Relaxed structures: Sn4S7Se

In Sn4S7Se, every Sn atom was replaced by Ge, Zr or Hf. Each began in the structure of Sn4S7Se, and the atoms and the lattice relaxed within its symmetry.

Ge4S7Se (R3m), held on the lattice of Sn4S7Se, relaxed in PBE:
{"group": "R3m", "cell": {"a": 7.537, "c": 18.237}, "sites": [["Ge", "3a", 0, 0, 0.3729], ["Ge", "9b", 0.1698, 0.3396, 0.2082], ["S", "3a", 0, 0, 0.6158], ["S", "9b", 0.0311, 0.5156, 0.1301], ["S", "9b", 0.1824, 0.3649, 0.956], ["Se", "3a", 0, 0, 0.1282]]}
